Relaxed structures: Ca3NBi

Hydrostatic pressure was applied to Ca3NBi. The atoms and the lattice relaxed at each pressure.

Ca3NBi (Pm-3m), relaxed in PBEsol (Quantum ESPRESSO):
{"group": "Pm-3m", "cell": {"a": 4.843}, "sites": [["Bi", "1a", 0, 0, 0], ["Ca", "3c", 0, 0.5, 0.5], ["N", "1b", 0.5, 0.5, 0.5]]}

Ca3NBi (Pm-3m), relaxed in AM05 (ABINIT):
{"group": "Pm-3m", "cell": {"a": 4.855}, "sites": [["Bi", "1a", 0, 0, 0], ["Ca", "3c", 0, 0.5, 0.5], ["N", "1b", 0.5, 0.5, 0.5]]}

Ca3NBi (Pm-3m), relaxed in r2SCAN+rVV10 (VASP):
{"group": "Pm-3m", "cell": {"a": 4.878}, "sites": [["Bi", "1a", 0, 0, 0], ["Ca", "3c", 0, 0.5, 0.5], ["N", "1b", 0.5, 0.5, 0.5]]}

Ca3NBi (Pm-3m), at 0.5 GPa, relaxed in PBEsol (Quantum ESPRESSO):
{"group": "Pm-3m", "cell": {"a": 4.83}, "sites": [["Bi", "1a", 0, 0, 0], ["Ca", "3c", 0, 0.5, 0.5], ["N", "1b", 0.5, 0.5, 0.5]]}

Ca3NBi (Pm-3m), at 0.5 GPa, relaxed in AM05 (ABINIT):
{"group": "Pm-3m", "cell": {"a": 4.842}, "sites": [["Bi", "1a", 0, 0, 0], ["Ca", "3c", 0, 0.5, 0.5], ["N", "1b", 0.5, 0.5, 0.5]]}

Ca3NBi (Pm-3m), at 1 GPa, relaxed in PBEsol (Quantum ESPRESSO):
{"group": "Pm-3m", "cell": {"a": 4.817}, "sites": [["Bi", "1a", 0, 0, 0], ["Ca", "3c", 0, 0.5, 0.5], ["N", "1b", 0.5, 0.5, 0.5]]}

Ca3NBi (Pm-3m), at 1 GPa, relaxed in AM05 (ABINIT):
{"group": "Pm-3m", "cell": {"a": 4.828}, "sites": [["Bi", "1a", 0, 0, 0], ["Ca", "3c", 0, 0.5, 0.5], ["N", "1b", 0.5, 0.5, 0.5]]}

Ca3NBi (Pm-3m), at 2 GPa, relaxed in PBEsol (Quantum ESPRESSO):
{"group": "Pm-3m", "cell": {"a": 4.792}, "sites": [["Bi", "1a", 0, 0, 0], ["Ca", "3c", 0, 0.5, 0.5], ["N", "1b", 0.5, 0.5, 0.5]]}

Ca3NBi (Pm-3m), at 2 GPa, relaxed in AM05 (ABINIT):
{"group": "Pm-3m", "cell": {"a": 4.803}, "sites": [["Bi", "1a", 0, 0, 0], ["Ca", "3c", 0, 0.5, 0.5], ["N", "1b", 0.5, 0.5, 0.5]]}

Ca3NBi (Pm-3m), at 2 GPa, relaxed in r2SCAN+rVV10 (VASP):
{"group": "Pm-3m", "cell": {"a": 4.828}, "sites": [["Bi", "1a", 0, 0, 0], ["Ca", "3c", 0, 0.5, 0.5], ["N", "1b", 0.5, 0.5, 0.5]]}
